Relaxed structures: Mg8S7Se

The amount of P in Mg8S7Se was varied, by putting it in place of one S atom (site 3 of 7) in cells of 48 and 16 atoms. In each cell the atoms and the lattice relaxed.

P substituting for S (site 3 of 7) in Mg8S7Se (P3m1), 4.76% P, spin-polarized, relaxed in PBEsol (VASP):
{"group": "P31m", "cell": {"a": 6.981, "c": 26.245}, "sites": [["Mg", "1a", 0, 0, 0.0058], ["Mg", "1a", 0, 0, 0.2521], ["Mg", "1a", 0, 0, 0.4997], ["Mg", "1a", 0, 0, 0.7516], ["Mg", "2b", "1/3", "2/3", 0.007], ["Mg", "2b", "1/3", "2/3", 0.2523], ["Mg", "2b", "1/3", "2/3", 0.4971], ["Mg", "2b", "1/3", "2/3", 0.7477], ["Mg", "3c", 0, 0.3331, 0.1289], ["Mg", "3c", 0, 0.3387, 0.6202], ["Mg", "3c", 0, 0.6643, 0.8715], ["Mg", "3c", 0, 0.6681, 0.3746], ["P", "1a", 0, 0, 0.6562], ["S", "1a", 0, 0, 0.1588], ["S", "1a", 0, 0, 0.4058], ["S", "2b", "1/3", "2/3", 0.1588], ["S", "2b", "1/3", "2/3", 0.404], ["S", "2b", "1/3", "2/3", 0.6531], ["S", "3c", 0, 0.3325, 0.0358], ["S", "3c", 0, 0.3361, 0.5271], ["S", "3c", 0, 0.6623, 0.7785], ["S", "3c", 0, 0.6671, 0.2815], ["Se", "1a", 0, 0, 0.9075], ["Se", "2b", "1/3", "2/3", 0.9091]]}
